Relaxed structures: Sc4MoAl3

The amount of Ti in Sc4MoAl3 was varied, by putting it in place of one Sc atom in cells of 40, 16 and 8 atoms. In each cell the atoms and the lattice relaxed.

Sc4MoAl3 (I4/mmm), relaxed in PBEsol (our DFT code):
{"group": "I4/mmm", "cell": {"a": 4.726, "c": 13.311}, "sites": [["Al", "2b", 0, 0, 0.5], ["Al", "4e", 0, 0, 0.2443], ["Mo", "2a", 0, 0, 0], ["Sc", "8g", 0, 0.5, 0.1199]]}

Sc4MoAl3 (I4/mmm), relaxed in revTPSS (VASP):
{"group": "I4/mmm", "cell": {"a": 4.744, "c": 13.341}, "sites": [["Al", "2b", 0, 0, 0.5], ["Al", "4e", 0, 0, 0.2442], ["Mo", "2a", 0, 0, 0], ["Sc", "8g", 0, 0.5, 0.1204]]}

Sc4MoAl3 (I4/mmm), relaxed in HSE06 (our DFT code):
{"group": "I4/mmm", "cell": {"a": 4.769, "c": 13.416}, "sites": [["Al", "2b", 0, 0, 0.5], ["Al", "4e", 0, 0, 0.2433], ["Mo", "2a", 0, 0, 0], ["Sc", "8g", 0, 0.5, 0.1195]]}

Sc4MoAl3 (I4/mmm), relaxed in HSE03 (our DFT code):
{"group": "I4/mmm", "cell": {"a": 4.771, "c": 13.426}, "sites": [["Al", "2b", 0, 0, 0.5], ["Al", "4e", 0, 0, 0.2433], ["Mo", "2a", 0, 0, 0], ["Sc", "8g", 0, 0.5, 0.1197]]}

Ti substituting for Sc in Sc4MoAl3 (I4/mmm), 5% Ti, relaxed in r2SCAN (our DFT code):
40
Lattice="-7.1352 -2.3751 -6.6973 2.3778 -7.1235 6.6973 -2.3778 7.1235 6.6973" pbc="T T T"
Sc -4.752 -2.353 -1.598
Sc -7.176 0.007 -1.626
Mo -4.751 -4.721 0.012
Al -2.354 -2.381 0.017
Al -7.055 2.386 0.021
Mo -4.762 0.123 0.071
Sc -4.786 -7.121 1.609
Sc -2.379 -4.749 1.61
Sc 0.028 -2.378 1.609
Sc -4.751 -2.347 1.626
Sc -7.14 0.006 1.613
Sc -2.375 0.003 1.613
Ti -4.756 2.374 1.555
Sc -7.138 4.746 1.613
Al -4.762 0.101 3.23
Al -4.751 4.647 3.23
Al -0.007 -4.767 3.253
Al -4.751 -4.732 3.253
Al 0 0 3.27
Al -2.409 -7.116 3.407
Al -2.348 -2.383 3.407
Al -7.048 2.385 3.402
Al -2.465 2.363 3.402
Sc -0.003 -7.149 5.066
Sc -2.379 -4.749 5.062
Sc 0.041 -2.382 5.072
Sc -4.754 -2.35 5.066
Sc -7.164 0 5.1
Sc -2.383 -0.022 5.099
Sc -4.756 2.374 5.113
Sc -2.349 4.748 5.1
Al -0.081 -4.761 6.718
Al -4.781 0.006 6.714
Al 0 0 6.708
Mo -2.384 2.345 6.709
Mo -2.373 -2.498 6.768
Sc 0.005 -2.381 8.31
Sc -2.385 -0.029 8.323
Al 0 0 10.124
Mo 0 0 13.388

Ti substituting for Sc in Sc4MoAl3 (I4/mmm), 5% Ti, relaxed in PBEsol (our DFT code):
40
Lattice="-7.0717 -2.3542 -6.6416 2.3562 -7.0596 6.6416 -2.3562 7.0596 6.6416" pbc="T T T"
Sc -4.71 -2.331 -1.581
Sc -7.111 0.006 -1.609
Mo -4.71 -4.678 0.01
Al -2.333 -2.358 0.015
Al -6.99 2.364 0.02
Mo -4.719 0.122 0.072
Ti -4.714 2.353 1.544
Sc -4.744 -7.057 1.592
Sc -2.358 -4.707 1.593
Sc 0.028 -2.356 1.592
Sc -4.708 -2.328 1.609
Sc -7.075 0.005 1.598
Sc -2.353 0.002 1.597
Sc -7.075 4.703 1.597
Al -4.709 -4.691 3.23
Al -0.006 -4.722 3.23
Al 0 0 3.248
Al -4.718 0.093 3.209
Al -4.71 4.613 3.209
Al -2.387 -7.053 3.373
Al -2.328 -2.361 3.373
Al -2.438 2.341 3.371
Al -6.99 2.364 3.371
Sc -0.004 -7.084 5.026
Sc -2.358 -4.707 5.019
Sc 0.039 -2.36 5.033
Sc -4.712 -2.33 5.026
Sc -7.101 0.001 5.061
Sc -2.362 -0.023 5.06
Sc -4.714 2.353 5.072
Sc -2.327 4.705 5.061
Al -0.081 -4.718 6.661
Mo -2.352 -2.477 6.714
Al -4.739 0.004 6.657
Al 0 0 6.653
Mo -2.362 2.324 6.651
Sc 0.004 -2.36 8.24
Sc -2.364 -0.026 8.25
Al 0 0 10.036
Mo 0 0 13.274

Ti substituting for Sc in Sc4MoAl3 (I4/mmm), 5% Ti, relaxed in HSE06 (our DFT code):
40
Lattice="-7.1393 -2.3756 -6.685 2.3799 -7.1272 6.685 -2.3799 7.1272 6.685" pbc="T T T"
Sc -4.756 -2.357 -1.589
Sc -7.178 0.007 -1.614
Mo -4.754 -4.722 0.01
Al -2.356 -2.383 0.014
Al -7.059 2.388 0.024
Mo -4.764 0.126 0.075
Ti -4.76 2.376 1.54
Sc -4.786 -7.124 1.598
Sc -2.38 -4.751 1.599
Sc 0.027 -2.379 1.598
Sc -4.753 -2.349 1.616
Sc -7.144 0.007 1.603
Sc -2.377 0.004 1.602
Sc -7.142 4.748 1.602
Al -0.006 -4.769 3.238
Al -4.753 -4.734 3.238
Al -4.765 0.102 3.214
Al -4.755 4.649 3.214
Al 0 0 3.254
Al -2.408 -7.118 3.409
Al -2.351 -2.385 3.409
Al -7.056 2.387 3.405
Al -2.463 2.365 3.405
Sc -0.001 -7.15 5.066
Sc -2.38 -4.751 5.062
Sc -4.759 -2.352 5.066
Sc 0.039 -2.383 5.071
Sc -7.17 0.001 5.099
Sc -2.383 -0.019 5.096
Sc -4.76 2.376 5.106
Sc -2.349 4.751 5.099
Al -0.081 -4.763 6.709
Al -4.783 0.007 6.699
Al 0 0 6.698
Mo -2.386 2.346 6.695
Mo -2.375 -2.502 6.76
Sc 0.005 -2.383 8.288
Sc -2.386 -0.027 8.301
Al 0 0 10.113
Mo 0 0 13.365

Ti substituting for Sc in Sc4MoAl3 (I4/mmm), 5% Ti, relaxed in HSE03 (our DFT code):
40
Lattice="-7.1419 -2.3766 -6.6911 2.3805 -7.1294 6.6911 -2.3805 7.1294 6.6911" pbc="T T T"
Sc -4.757 -2.357 -1.591
Sc -7.181 0.007 -1.617
Mo -4.756 -4.724 0.01
Al -2.357 -2.383 0.015
Al -7.061 2.388 0.023
Mo -4.766 0.126 0.074
Ti -4.761 2.376 1.542
Sc -4.788 -7.126 1.601
Sc -2.381 -4.753 1.602
Sc 0.027 -2.38 1.601
Sc -4.755 -2.349 1.619
Sc -7.147 0.007 1.606
Sc -2.377 0.004 1.605
Sc -7.145 4.749 1.605
Al -0.006 -4.77 3.243
Al -4.755 -4.736 3.243
Al -4.766 0.103 3.218
Al -4.756 4.65 3.218
Al 0 0 3.259
Al -2.41 -7.121 3.411
Al -2.352 -2.385 3.411
Al -7.057 2.387 3.407
Al -2.465 2.366 3.406
Sc -0.001 -7.153 5.069
Sc -2.381 -4.753 5.065
Sc -4.76 -2.353 5.069
Sc 0.04 -2.383 5.074
Sc -7.172 0.001 5.102
Sc -2.385 -0.019 5.1
Sc -4.761 2.376 5.111
Sc -2.35 4.752 5.102
Al -0.081 -4.765 6.714
Al -4.785 0.007 6.706
Al 0 0 6.704
Mo -2.386 2.347 6.701
Mo -2.376 -2.503 6.765
Sc 0.005 -2.384 8.297
Sc -2.387 -0.028 8.31
Al 0 0 10.121
Mo 0 0 13.377

Ti substituting for Sc in Sc4MoAl3 (I4/mmm), 12.5% Ti, relaxed in r2SCAN (our DFT code):
16
Lattice="-4.7233 4.7051 0 -4.7379 -4.7198 0 2.369 2.3599 6.6949" pbc="T T T"
Al -2.437 2.335 0.037
Al -7.017 2.363 0.037
Mo -4.723 0.096 0.073
Mo -4.731 4.601 0.073
Ti -4.727 2.349 1.547
Sc -7.096 -0.011 1.633
Sc -2.365 -0.004 1.603
Sc -4.734 -2.364 1.653
Al -4.704 0.107 3.222
Al -4.75 4.591 3.222
Al -2.467 2.325 3.378
Al -6.987 2.373 3.378
Sc 0.004 2.356 4.996
Sc -2.358 4.709 5.045
Sc -2.365 -0.004 5.145
Sc -4.727 2.349 5.126

Ti substituting for Sc in Sc4MoAl3 (I4/mmm), 12.5% Ti, relaxed in PBEsol (our DFT code):
16
Lattice="-4.6819 4.6633 0 -4.696 -4.6774 0 2.348 2.3387 6.6434" pbc="T T T"
Al -6.955 2.342 0.035
Al -2.416 2.314 0.035
Mo -4.681 0.095 0.072
Mo -4.69 4.561 0.072
Ti -4.685 2.328 1.535
Sc -4.692 -2.342 1.634
Sc -7.033 -0.011 1.619
Sc -2.344 -0.004 1.588
Al -4.663 0.097 3.203
Al -4.708 4.559 3.203
Al -2.438 2.304 3.349
Al -6.933 2.352 3.349
Sc 0.004 2.335 4.964
Sc -2.337 4.667 5.007
Sc -2.344 -0.004 5.109
Sc -4.685 2.328 5.086

Ti substituting for Sc in Sc4MoAl3 (I4/mmm), 12.5% Ti, relaxed in HSE06 (our DFT code):
16
Lattice="-4.7293 4.7095 0 -4.7411 -4.7213 0 2.3705 2.3606 6.6737" pbc="T T T"
Al -2.444 2.339 0.039
Al -7.021 2.365 0.039
Mo -4.728 0.101 0.075
Mo -4.736 4.603 0.075
Ti -4.732 2.352 1.536
Sc -4.738 -2.364 1.639
Sc -7.103 -0.009 1.62
Sc -2.368 -0.003 1.593
Al -4.712 0.105 3.201
Al -4.753 4.599 3.201
Al -2.464 2.331 3.376
Al -7.001 2.373 3.376
Sc 0.003 2.358 4.992
Sc -2.362 4.712 5.039
Sc -2.368 -0.003 5.132
Sc -4.732 2.352 5.109

Ti substituting for Sc in Sc4MoAl3 (I4/mmm), 12.5% Ti, relaxed in HSE03 (our DFT code):
16
Lattice="-4.7298 4.7095 0 -4.7427 -4.7224 0 2.3713 2.3612 6.6825" pbc="T T T"
Al -2.443 2.338 0.039
Al -7.023 2.365 0.039
Mo -4.729 0.1 0.075
Mo -4.737 4.603 0.075
Ti -4.733 2.352 1.537
Sc -4.739 -2.364 1.643
Sc -7.104 -0.01 1.624
Sc -2.368 -0.003 1.597
Al -4.712 0.106 3.207
Al -4.754 4.597 3.207
Al -2.465 2.33 3.379
Al -7.001 2.373 3.379
Sc 0.003 2.358 4.997
Sc -2.362 4.713 5.043
Sc -2.368 -0.003 5.139
Sc -4.733 2.352 5.117

Ti substituting for Sc in Sc4MoAl3 (I4/mmm), 25% Ti, relaxed in r2SCAN (our DFT code):
8
Lattice="0 -4.6424 0 -4.6971 0 0 2.3486 -2.3212 -6.6795" pbc="T T T"
Al 0 -4.642 -6.607
Mo -2.349 -2.321 -6.555
Ti -2.349 -4.642 -5.085
Sc 0 -2.321 -5.052
Al -2.349 -2.321 -3.498
Al 0 -4.642 -3.351
Sc -2.349 -4.642 -1.669
Sc 0 -2.321 -1.579

Ti substituting for Sc in Sc4MoAl3 (I4/mmm), 25% Ti, relaxed in PBEsol (our DFT code):
8
Lattice="0 -4.6026 0 -4.6566 0 0 2.3283 -2.3013 -6.6307" pbc="T T T"
Al 0 -4.603 -6.563
Mo -2.328 -2.301 -6.509
Ti -2.328 -4.603 -5.052
Sc 0 -2.301 -5.017
Al -2.328 -2.301 -3.465
Al 0 -4.603 -3.328
Sc -2.328 -4.603 -1.654
Sc 0 -2.301 -1.566

Ti substituting for Sc in Sc4MoAl3 (I4/mmm), 25% Ti, relaxed in revTPSS (VASP):
8
Lattice="0 -4.6182 0 -4.6701 0 0 2.335 -2.3091 -6.6419" pbc="T T T"
Al 0 -4.618 -6.572
Mo -2.335 -2.309 -6.524
Ti -2.335 -4.618 -5.051
Sc 0 -2.309 -5.018
Al -2.335 -2.309 -3.473
Al 0 -4.618 -3.333
Sc -2.335 -4.618 -1.662
Sc 0 -2.309 -1.575

Ti substituting for Sc in Sc4MoAl3 (I4/mmm), 25% Ti, relaxed in HSE06 (our DFT code):
8
Lattice="0 -4.6389 0 -4.7036 0 0 2.3518 -2.3194 -6.6598" pbc="T T T"
Al 0 -4.639 -6.584
Mo -2.352 -2.319 -6.53
Ti -2.352 -4.639 -5.083
Sc 0 -2.319 -5.042
Al -2.352 -2.319 -3.5
Al 0 -4.639 -3.335
Sc -2.352 -4.639 -1.661
Sc 0 -2.319 -1.565

Ti substituting for Sc in Sc4MoAl3 (I4/mmm), 25% Ti, relaxed in HSE03 (our DFT code):
8
Lattice="0 -4.6406 0 -4.7043 0 0 2.3521 -2.3203 -6.6673" pbc="T T T"
Al 0 -4.641 -6.592
Mo -2.352 -2.32 -6.538
Ti -2.352 -4.641 -5.087
Sc 0 -2.32 -5.047
Al -2.352 -2.32 -3.502
Al 0 -4.641 -3.339
Sc -2.352 -4.641 -1.663
Sc 0 -2.32 -1.568
